Relaxed structures: GeBi2Te4

In GeBi2Te4, one Bi atom in 8 was replaced by Ag, W or Hg. All runs used one cell of 28 atoms, in which the atoms and the lattice relaxed.

Ag substituting for Bi in GeBi2Te4 (R-3m), 1 in 8, relaxed in r2SCAN+rVV10:
{"group": "R3m", "cell": {"a": 8.575, "c": 41.222}, "sites": [["Ag", "3a", 0, 0, 0.5762], ["Bi", "3a", 0, 0, 0.4217], ["Bi", "9b", 0.1681, 0.3362, 0.7585], ["Bi", "9b", 0.1691, 0.3383, 0.9077], ["Ge", "3a", 0, 0, 0.9939], ["Ge", "9b", 0.1678, 0.3356, 0.3332], ["Te", "3a", 0, 0, 0.1358], ["Te", "3a", 0, 0, 0.2937], ["Te", "3a", 0, 0, 0.7078], ["Te", "3a", 0, 0, 0.8659], ["Te", "9b", 0.0032, 0.5016, 0.7067], ["Te", "9b", 0.0036, 0.5018, 0.1338], ["Te", "9b", 0.0086, 0.5043, 0.2928], ["Te", "9b", 0.1732, 0.3465, 0.2023]]}

Ag substituting for Bi in GeBi2Te4 (R-3m), 1 in 8, relaxed in rVV10:
{"group": "R3m", "cell": {"a": 8.79, "c": 41.343}, "sites": [["Ag", "3a", 0, 0, 0.425], ["Bi", "3a", 0, 0, 0.5771], ["Bi", "9b", 0.0032, 0.5016, 0.5736], ["Bi", "9b", 0.0042, 0.5021, 0.4266], ["Ge", "3a", 0, 0, 0.0059], ["Ge", "9b", 0.0026, 0.5013, 0.0003], ["Te", "3a", 0, 0, 0.1352], ["Te", "3a", 0, 0, 0.2913], ["Te", "3a", 0, 0, 0.707], ["Te", "3a", 0, 0, 0.8621], ["Te", "9b", 0.0142, 0.5071, 0.1326], ["Te", "9b", 0.1683, 0.3366, 0.6258], ["Te", "9b", 0.1685, 0.337, 0.1982], ["Te", "9b", 0.1716, 0.3433, 0.0417]]}

W substituting for Bi in GeBi2Te4 (R-3m), 1 in 8, spin-polarized, relaxed in r2SCAN+rVV10:
{"group": "R3m", "cell": {"a": 8.632, "c": 41.642}, "sites": [["Bi", "3a", 0, 0, 0.075], ["Bi", "9b", 0.0012, 0.5006, 0.0776], ["Bi", "9b", 0.0012, 0.5006, 0.9236], ["Ge", "3a", 0, 0, 0.4947], ["Ge", "9b", 0.0065, 0.5032, 0.5023], ["Te", "3a", 0, 0, 0.2063], ["Te", "3a", 0, 0, 0.3684], ["Te", "3a", 0, 0, 0.6317], ["Te", "3a", 0, 0, 0.7939], ["Te", "9b", 0.0011, 0.5005, 0.3685], ["Te", "9b", 0.0325, 0.5162, 0.6264], ["Te", "9b", 0.1686, 0.3372, 0.1282], ["Te", "9b", 0.1825, 0.365, 0.5436], ["W", "3a", 0, 0, 0.919]]}

W substituting for Bi in GeBi2Te4 (R-3m), 1 in 8, spin-polarized, relaxed in rVV10:
{"group": "R3m", "cell": {"a": 8.834, "c": 41.426}, "sites": [["Bi", "3a", 0, 0, 0.4266], ["Bi", "9b", 0.1671, 0.3342, 0.908], ["Bi", "9b", 0.1675, 0.3349, 0.758], ["Ge", "3a", 0, 0, 0.0047], ["Ge", "9b", 0.1694, 0.3389, 0.3314], ["Te", "3a", 0, 0, 0.1345], ["Te", "3a", 0, 0, 0.2926], ["Te", "3a", 0, 0, 0.7075], ["Te", "3a", 0, 0, 0.8658], ["Te", "9b", 0.0003, 0.5001, 0.1341], ["Te", "9b", 0.0051, 0.5025, 0.7058], ["Te", "9b", 0.0341, 0.5171, 0.288], ["Te", "9b", 0.1838, 0.3677, 0.2047], ["W", "3a", 0, 0, 0.5785]]}

Hg substituting for Bi in GeBi2Te4 (R-3m), 1 in 8, relaxed in r2SCAN+rVV10:
{"group": "R3m", "cell": {"a": 8.635, "c": 41.79}, "sites": [["Bi", "3a", 0, 0, 0.4213], ["Bi", "9b", 0.0014, 0.5007, 0.4245], ["Bi", "9b", 0.0019, 0.5009, 0.5787], ["Ge", "3a", 0, 0, 0.9943], ["Ge", "9b", 0.002, 0.501, 0.0016], ["Hg", "3a", 0, 0, 0.5551], ["Te", "3a", 0, 0, 0.1322], ["Te", "3a", 0, 0, 0.2952], ["Te", "3a", 0, 0, 0.7073], ["Te", "3a", 0, 0, 0.8693], ["Te", "9b", 0.0003, 0.5002, 0.7073], ["Te", "9b", 0.0027, 0.5014, 0.1327], ["Te", "9b", 0.0049, 0.5024, 0.2946], ["Te", "9b", 0.0208, 0.5104, 0.8691]]}

Hg substituting for Bi in GeBi2Te4 (R-3m), 1 in 8, relaxed in rVV10:
{"group": "R3m", "cell": {"a": 8.823, "c": 41.611}, "sites": [["Bi", "3a", 0, 0, 0.4231], ["Bi", "9b", 0.0003, 0.5001, 0.4259], ["Bi", "9b", 0.1674, 0.3349, 0.9083], ["Ge", "3a", 0, 0, 0.9947], ["Ge", "9b", 0.0008, 0.5004, 0.0005], ["Hg", "3a", 0, 0, 0.5687], ["Te", "3a", 0, 0, 0.1359], ["Te", "3a", 0, 0, 0.2933], ["Te", "3a", 0, 0, 0.7083], ["Te", "3a", 0, 0, 0.8659], ["Te", "9b", 0.0011, 0.5006, 0.7079], ["Te", "9b", 0.002, 0.501, 0.1347], ["Te", "9b", 0.0045, 0.5023, 0.8666], ["Te", "9b", 0.0045, 0.5023, 0.2928]]}
